Relaxed structures: MgCdSSe

Biaxial strain was applied to MgCdSSe in the (001) plane. Positive strain is tensile. Indices refer to the conventional cell of the ordered crystal (Pmm2). On the tetragonal axes of the simpler crystal in which Mg and Cd aren't told apart, (001) is of the type {001}. The atoms and the rest of the lattice relaxed, so that the only stress is the imposed one.

MgCdSSe (Pmm2), -1% biaxial strain in the (001) plane, relaxed in PBEsol:
{"group": "Pmm2", "cell": {"a": 4.122, "b": 4.129, "c": 5.911}, "sites": [["Cd", "1a", 0, 0, 0.9878], ["Mg", "1d", 0.5, 0.5, 0.5134], ["S", "1b", 0, 0.5, 0.7397], ["Se", "1c", 0.5, 0, 0.2591]]}

MgCdSSe (Pmm2), -2% biaxial strain in the (001) plane, relaxed in PBEsol:
{"group": "Pmm2", "cell": {"a": 4.08, "b": 4.087, "c": 5.995}, "sites": [["Cd", "1a", 0, 0, 0.988], ["Mg", "1d", 0.5, 0.5, 0.5131], ["S", "1b", 0, 0.5, 0.74], ["Se", "1c", 0.5, 0, 0.2589]]}

MgCdSSe (Pmm2), -3% biaxial strain in the (001) plane, relaxed in PBEsol:
{"group": "Pmm2", "cell": {"a": 4.038, "b": 4.045, "c": 6.076}, "sites": [["Cd", "1a", 0, 0, 0.9883], ["Mg", "1d", 0.5, 0.5, 0.5127], ["S", "1b", 0, 0.5, 0.7403], ["Se", "1c", 0.5, 0, 0.2587]]}

MgCdSSe (Pmm2), -3% biaxial strain in the (001) plane, other dimensions held, relaxed in PBEsol:
{"group": "Pmm2", "cell": {"a": 4.038, "b": 4.045, "c": 5.824}, "sites": [["Cd", "1a", 0, 0, 0.9874], ["Mg", "1d", 0.5, 0.5, 0.5135], ["S", "1b", 0, 0.5, 0.7388], ["Se", "1c", 0.5, 0, 0.2603]]}
